Trigonal Mg4TaNbO9 from first principles

Mg4TaNbO9 was derived from Mg4Ta2O9 (P-3c1) by replacing 50% of the Ta by Nb in an ordered pattern.

VASP relaxed the cell in HSE06, with PBE PAW potentials (O, Mg, Nb_sv, Ta_pv), a 520 eV cutoff, Gaussian smearing of 0.02 eV, 25% exact exchange screened at 0.2 1/Å, and energies, forces and stresses corrected to twice the k-points along each axis by r2SCAN's change. That geometry also served for HLE17 (VASP). A copy was also relaxed with r2SCAN (VASP) and the machine-learned potential MACE-MPA-0.

Computing times, on virtual CPUs of a shared AMD EPYC server
Method | k-points | One run
HSE06 (VASP) | 3×3×1 | 19 min on 16 CPUs
r2SCAN (VASP) | 5×5×2 | 3.3 min on 6 CPUs
HLE17 (VASP) | 5×5×2 | 5.5 min on 4 CPUs
SCAN (VASP) | 5×5×2 | 5.7 min on 4 CPUs
DD-r2SCANH (VASP) | 3×3×1 | 12 min on 16 CPUs
MACE-MPA-0 | n/a | 1.3 s on 1 CPU
One run is the wall time to compute the 30-atom cell from scratch, at fixed geometry with those k-points, plus any analysis of its bands, orbitals and charges, which differs between methods. One run of DD-r2SCANH (VASP) leaves out the run for its permittivity. Semilocal runs correct the energies, forces and stresses of HSE06 (VASP) for a coarse k-mesh, and a single run's time leaves them out.

HLE17 is the meta-GGA TPSS with its exchange raised by a quarter and its correlation halved, for band gaps. The HSE06 k-mesh is coarse, which can put its gap about 0.1 eV off.

Property | HSE06 | r2SCAN | MACE-MPA-0 | HLE17
Band gap (eV) | 5.60 | 4.36 | n/a | 4.14
Formation energy (eV/atom) | −2.936 | −3.103 | −2.920 | n/a
Volume per atom (Å³) | 10.73 | 10.73 | 11.23 | n/a
Harmonic-mean electron mass (m_e) | n/a | 1.587 | n/a | n/a

In HSE06 the valence edge is mainly O p; the conduction edge is mainly Nb d and Ta d.

Trigonal, P3c1 (No. 158), with a = 5.151 Å, c = 14.005 Å
O 6d (0.2879, 0, 0.2502), 6d (0.3173, 0.3461, 0.4156), 6d (0.3452, 0.3165, 0.0853)
Mg 2b (1/3, 2/3, 0.0154), 2c (2/3, 1/3, 0.4829), 2b (1/3, 2/3, 0.3092), 2c (2/3, 1/3, 0.1919)
Nb 2a (0, 0, 0.1413)
Ta 2a (0, 0, 0.3562)

Mg has 6 O at 2.02 to 2.20 Å; Ta has 6 O at 1.90 to 2.10 Å; Nb has 6 O at 1.88 to 2.13 Å.